Relaxed structures: Sr2HfTiO6

Biaxial strain was applied to Sr2HfTiO6 in the (001) plane. Positive strain is tensile. Indices refer to the conventional cell of the ordered crystal (Amm2). On the cubic axes of the simpler crystal in which Ti and Hf aren't told apart, (001) is of the type {110}. The atoms and the rest of the lattice relaxed, so that the only stress is the imposed one.

Sr2HfTiO6 (Amm2), -0.8% biaxial strain in the (001) plane, relaxed in PBEsol (VASP):
{"group": "Amm2", "cell": {"a": 7.857, "b": 5.65, "c": 5.774}, "sites": [["Hf", "2b", 0.5, 0, 0.5057], ["O", "4c", 0.2398, 0, 0.5253], ["O", "4d", 0, 0.2461, 0.2636], ["O", "4e", 0.5, 0.2452, 0.7657], ["Sr", "4c", 0.2397, 0, 0.9829], ["Ti", "2a", 0, 0, 0.4768]]}

Sr2HfTiO6 (Amm2), -1.6% biaxial strain in the (001) plane, relaxed in PBEsol (VASP):
{"group": "Amm2", "cell": {"a": 7.793, "b": 5.604, "c": 5.812}, "sites": [["Hf", "2b", 0.5, 0, 0.5055], ["O", "4c", 0.2396, 0, 0.528], ["O", "4d", 0, 0.2463, 0.2635], ["O", "4e", 0.5, 0.2457, 0.7653], ["Sr", "4c", 0.2399, 0, 0.9814], ["Ti", "2a", 0, 0, 0.4758]]}

Sr2HfTiO6 (Amm2), -2.4% biaxial strain in the (001) plane, relaxed in PBEsol (VASP):
{"group": "Amm2", "cell": {"a": 7.73, "b": 5.559, "c": 5.851}, "sites": [["Hf", "2b", 0.5, 0, 0.5052], ["O", "4c", 0.2394, 0, 0.5307], ["O", "4d", 0, 0.2465, 0.2633], ["O", "4e", 0.5, 0.2461, 0.7649], ["Sr", "4c", 0.2401, 0, 0.98], ["Ti", "2a", 0, 0, 0.4746]]}

Sr2HfTiO6 (Amm2), -2.4% biaxial strain in the (001) plane, other dimensions held, relaxed in PBEsol (VASP):
{"group": "Amm2", "cell": {"a": 7.73, "b": 5.559, "c": 5.738}, "sites": [["Hf", "2b", 0.5, 0, 0.5052], ["O", "4c", 0.2397, 0, 0.5274], ["O", "4d", 0, 0.2468, 0.2602], ["O", "4e", 0.5, 0.2467, 0.7631], ["Sr", "4c", 0.2399, 0, 0.9864], ["Ti", "2a", 0, 0, 0.4784]]}
